Computed properties of MoReSe2Te2 (P3m1)

The starting structure is that of MoSe2 (P6_3/mmc), with 1/2 of the Mo replaced by Re and 1/2 of the Se replaced by Te in one ordered arrangement.

Method
VASP relaxed the cell in r2SCAN+D3(BJ), with PBE PAW potentials (Se, Mo_sv, Te, Re), a 450 eV cutoff, Gaussian smearing of 0.1 eV. A copy was also relaxed with rev-vdW-DF2 (VASP).

Computing times, on virtual CPUs of a shared AMD EPYC server
Method | k-points | One run
r2SCAN+D3(BJ) (VASP) | 12×12×3 | not given
r2SCAN+D3(BJ) (GPAW) | 12×12×3 | 2.3 min on 6 CPUs
rev-vdW-DF2 (VASP) | 12×12×3 | not given
LAK (VASP) | 12×12×3 | not given
One run is the wall time to compute the 6-atom cell from scratch, at fixed geometry with those k-points, plus any analysis of its bands, orbitals and charges, which differs between methods.

A machine-learned potential finds that this structure, once disturbed, distorts and gains at least 36 meV per atom. The density of states is a broadened average over interpolated bands, and can be 20% or more from the value at the Fermi level itself.

Structure
The crystal is trigonal (P3m1). Its primitive cell in POSCAR format:
MoReSe2Te2
1.0
3.4628 0 0
-1.7314 2.9989 0
0 0 13.2276
Se Mo Te Re
2 1 2 1
Direct
0.6667 0.3333 0.6301
0 0 0.1226
0.6667 0.3333 0.2426
0.6667 0.3333 0.8791
0 0 0.3817
0 0 0.744

Properties
Formation energy (eV/atom): r2SCAN+D3(BJ) gives −0.228, rev-vdW-DF2 gives −0.178
Volume per atom (Å³): r2SCAN+D3(BJ) gives 22.89, rev-vdW-DF2 gives 22.53
Density of states at E_F (states/eV per atom): r2SCAN+D3(BJ) gives 0.61, rev-vdW-DF2 gives 0.61

It has no band gap in r2SCAN+D3(BJ), and the states at the Fermi level are mainly Re d.